HfSnSe2Te2 (P-3m1)

The starting structure is that of HfSe2 (P-3m1), with 1/2 of the Hf replaced by Sn and 1/2 of the Se replaced by Te in one ordered arrangement.

Our DFT code relaxed the cell in r2SCAN+D3(BJ), with our DFT code's soft PAW datasets, plane waves to 500 eV, Gaussian smearing of 0.1 eV. A copy was also relaxed with the hybrid HSE06+D3(BJ) (our DFT code) and rVV10 (our DFT code).

Computing times, on virtual CPUs of a shared AMD EPYC server
Method | k-points | One run
r2SCAN+D3(BJ) (our DFT code) | 12×12×3 | 54 s on 1 CPU
r2SCAN+D3(BJ) (VASP) | 12×12×3 | not given
rVV10 (our DFT code) | 12×12×3 | 41 s on 1 CPU
r2SCAN (our DFT code) | 12×12×3 | 34 s on 1 CPU
OFR2 (VASP) | 12×12×3 | not given
HSE12s (our DFT code) | 10×10×3 | 41 s on 8 CPUs
HSE06+D3(BJ) (our DFT code) | 10×10×3 | 34 s on 8 CPUs
One run is the wall time to compute the 6-atom cell from scratch, at fixed geometry with those k-points, plus any analysis of its bands, orbitals and charges, which differs between methods.

HSE06+D3(BJ) (our DFT code): In tests on layered crystals, this functional made a layer's own lattice about 1% too small, and put the layers about 3% too close. HSE06+D3(BJ) tends to make a metal's bands too wide and its moments too large, so a GGA is often nearer to measurement. The density of states is a broadened average over interpolated bands, and can be 20% or more from the value at the Fermi level itself. The k-mesh alone can make changes of about 3% in the density of states, so its trend here is hardly resolved.

Property | Method and value
Formation energy (eV/atom) | r2SCAN+D3(BJ) gives −0.710, HSE06+D3(BJ) gives −0.712, rVV10 gives −0.534
Volume per atom (Å³) | r2SCAN+D3(BJ) gives 28.34, HSE06+D3(BJ) gives 26.24, rVV10 gives 29.15
Bulk modulus (GPa) | HSE06+D3(BJ) gives 40, rVV10 gives 32
Density of states at E_F (states/eV per atom) | r2SCAN+D3(BJ) gives 0.14, HSE06+D3(BJ) gives 0.12, rVV10 gives 0.19
Shear modulus (GPa) | HSE06+D3(BJ) gives 26, rVV10 gives 16
Highest phonon at Γ (cm⁻¹) | r2SCAN+D3(BJ) gives 246, HSE06+D3(BJ) gives 257, rVV10 gives 223

It has no band gap in r2SCAN+D3(BJ), and the states at the Fermi level are mainly Hf d, Te p and Se p. It has none in HSE12s or HSE06+D3(BJ) either.

At 0 K, r2SCAN+D3(BJ) finds no imaginary vibration at the zone centre.

The crystal is trigonal, P-3m1 (No. 164), with a = 3.890 Å, c = 12.975 Å. Its sites are Se 2d (2/3, 1/3, 0.3801); Sn 1b (0, 0, 1/2); Te 2d (1/3, 2/3, 0.1374); Hf 1a (0, 0, 0).